Cubic Dy3Fe6Sn2 from first principles

The starting structure is that of Lu3Ni6Si2 (Im-3m), with Lu replaced by Dy, Ni replaced by Fe, and Si replaced by Sn.

Method
VASP relaxed the atoms and the lattice in PBE, with PBE PAW potentials (Fe_pv, Sn_d, Dy_3), a 520 eV cutoff, Gaussian smearing of 0.1 eV and 4×4×4 k-points along the computed cell's own vectors. The spins are collinear and spin–orbit coupling is left out, so no moment has an orbital part. An atom's moment is the part within a sphere round it, so the atoms' moments needn't add up to the cell's. In a test, such moments on V to Ni lay typically 0.2 to 0.4 μB from measured ordered moments. In a test, a search of spin orders like the one below ended with antiparallel spins for three in four known antiferromagnets, and with parallel ones for seven in eight ferromagnets.

Computing times, on virtual CPUs of a shared Intel Xeon server
Method | k-points | Work | Runs | Total CPU time
PBE (VASP) | 4×4×4 | 1 cell of 22 atoms, relaxed | 5 | 5.7 h
A total includes any relaxation, mostly from another method's geometry, and further runs for band edges, spin states, other properties or references, whose cells and meshes can differ.

A machine-learned potential finds that the relaxed structure, once disturbed, distorts and gains about 11 meV per atom or more. The 4f electrons of Dy are frozen in the core, as in Dy³⁺, so no computed moment includes theirs. By Hund's rules the free ion has 10 μB, from spin and orbit together, and a crystal's field can lower that. The PBE formation energy is against the pure elements, each relaxed by the same method, and has no fitted corrections. In a test on known compounds, such values lay typically 0.05 eV per atom from measured enthalpies, and over 0.18 in one case of ten. It doesn't show whether the crystal is stable against other compounds.

Results
Net spin moment of the 22-atom cell, without the 4f electrons of Dy: PBE gives 23.43 μB
Formation energy: PBE gives −0.122 eV/atom
Volume: PBE gives 17.84 Å³ per atom

In PBE the state given has parallel spins, and no gap or one of under 0.1 eV. Its spins started with sizes of 3 μB on Fe. The crystal was first relaxed from a start with parallel spins, and two other patterns of signs were then tried at that geometry. The first state is the one given. The nearest other had antiparallel spins that don't cancel, with a net moment of 19.65 μB for this cell, and lay 29 meV per atom of Fe above it. An order that wasn't tried may lie lower. The relaxation kept the symmetry of the atoms and their starting spins. Any distortions of under 0.02 Å were then averaged out.

Structure
The crystal is cubic, Im-3m (No. 229), with a = 9.225 Å. These and the sites are of the conventional cell, and the computed one has 22 atoms.

Element | Site | Position | Spin moment in PBE, without the 4f electrons of Dy (μB)
Fe | 24h | 0, 0.3441, 0.3441 | 2.13
Sn | 8c | 1/4, 1/4, 1/4 | −0.07
Dy | 12e | 0, 0, 0.2816 | −0.24